Pd2Sn2Se5S (Cm)

This crystal was modelled from PdSnSe3 (C2/m) by replacing 16.7% of the Se by S in an ordered pattern.

We optimised the atoms and lattice with plane-wave r2SCAN+rVV10 in our DFT code, keeping the symmetry. We then ran the hybrid HSE06 (our DFT code) on the result. For comparison we relaxed it with rVV10 (our DFT code).

Computing times, on virtual CPUs of a shared AMD EPYC server
Method | k-points | One run
r2SCAN+rVV10 (our DFT code) | 6×6×3 | 81 s on 2 CPUs
rVV10 (our DFT code) | 6×6×3 | 84 s on 1 CPU
HSE06 (our DFT code) | 4×4×2 | 74 s on 2 CPUs
DSH (VASP) | 4×4×2 | not given
One run is the wall time to compute the 10-atom cell from scratch, at fixed geometry with those k-points, plus any analysis of its bands, orbitals and charges, which differs between methods. One run of DSH (VASP) leaves out the run for its permittivity.

The formation energy's elemental references include the S8 molecule.

The crystal is monoclinic (Cm). Its primitive cell in fractional coordinates:
a, b, c = 3.723, 7.872, 9.559 Å; α, β, γ = 106.83°, 90°, 103.68°
S 0.8686 0.7371 0.0144
Se 0.1344 0.2688 0.997
Se 0.6882 0.3764 0.6393
Se 0.3127 0.6255 0.3582
Se 0.5848 0.1697 0.2949
Se 0.4132 0.8265 0.7039
Pd 0.8787 0.7574 0.527
Pd 0.1208 0.2415 0.4712
Sn 0.5881 0.1762 0.8118
Sn 0.4105 0.8209 0.1822

Pd has 4 Se at 2.46 to 2.47 Å.

At 0 K, r2SCAN+rVV10 finds no imaginary vibration at the zone centre.

Property | Method and value
Band gap (eV) | r2SCAN+rVV10 gives 0.92, HSE06 gives 1.56, rVV10 gives 0.53
Formation energy (eV/atom) | r2SCAN+rVV10 gives −0.394, rVV10 gives −0.308
Volume per atom (Å³) | r2SCAN+rVV10 gives 25.99, rVV10 gives 26.82
Bulk modulus (GPa) | rVV10 gives 30
Harmonic-mean electron mass (m_e) | r2SCAN+rVV10 gives 0.334, rVV10 gives 0.311
Harmonic-mean hole mass (m_e) | r2SCAN+rVV10 gives 1.30, rVV10 gives 1.92

In r2SCAN+rVV10 the gap is indirect; the valence edge is mainly Se p and Pd d; the conduction edge is mainly Se p and Pd d.